Relaxed structures: LiAl3

Films of LiAl3 were cut with (111) or (311) faces. Each has the bulk's composition, and bare surfaces. The in-plane lattice was held at the bulk's, and all atoms relaxed.

The (111) surface of LiAl3 (Pm-3m), 14.0 Å film, relaxed in PBE:
24
Lattice="5.6921 0 0 -2.8461 4.9295 0 0 0 24.6322" pbc="T T F"
Li 0 3.286 6.323
Al 1.433 0.827 6.536
Al 4.26 0.827 6.536
Al 2.846 3.275 6.536
Al 0 1.645 8.817
Al -1.421 4.107 8.817
Al 1.421 4.107 8.817
Li 2.846 1.643 8.907
Li 0 0 11.153
Al -1.417 2.468 11.17
Al 1.417 2.468 11.17
Al 0 4.923 11.17
Al 1.417 0.818 13.462
Al 4.275 0.818 13.462
Li 0 3.286 13.479
Al 2.846 3.293 13.462
Li 2.846 1.643 15.725
Al 0 1.641 15.815
Al -1.425 4.109 15.815
Al 1.425 4.109 15.815
Al 2.846 0.011 18.096
Al 1.433 2.459 18.096
Al 4.26 2.459 18.096
Li 0 0 18.309

The (311) surface of LiAl3 (Pm-3m), 12.1 Å film, relaxed in PBE:
40
Lattice="5.6921 0 0 -2.8461 9.4394 0 0 0 23.9345" pbc="T T F"
Li 0 6.824 6.395
Al 1.428 2.085 6.576
Al 4.264 2.085 6.576
Al 2.846 7.007 6.607
Li 2.846 4.329 7.492
Al 0 4.192 7.748
Al -1.405 9.031 7.659
Al 1.405 9.031 7.659
Al -1.413 6.378 8.894
Al 1.413 6.378 8.894
Li 0 1.647 9.016
Al 2.846 1.677 8.973
Al 1.43 3.843 10.127
Al 4.262 3.843 10.127
Li 0 8.521 10.135
Al 2.846 8.56 10.093
Al 0 5.995 11.337
Al 1.428 1.273 11.373
Al 4.265 1.273 11.373
Li 2.846 5.993 11.352
Li 0 3.446 12.583
Al 2.846 3.444 12.597
Al -1.418 8.166 12.562
Al 1.418 8.166 12.562
Al 0 0.879 13.841
Li 2.846 0.918 13.799
Al -1.416 5.597 13.808
Al 1.416 5.597 13.808
Li 2.846 7.792 14.918
Al 1.433 3.062 15.041
Al 4.259 3.062 15.041
Al 0 7.762 14.961
Al 2.846 5.247 16.187
Al 1.441 0.409 16.276
Al 4.251 0.409 16.276
Li 0 5.111 16.442
Al 0 2.433 17.328
Al -1.418 7.355 17.359
Al 1.418 7.355 17.359
Li 2.846 2.615 17.539
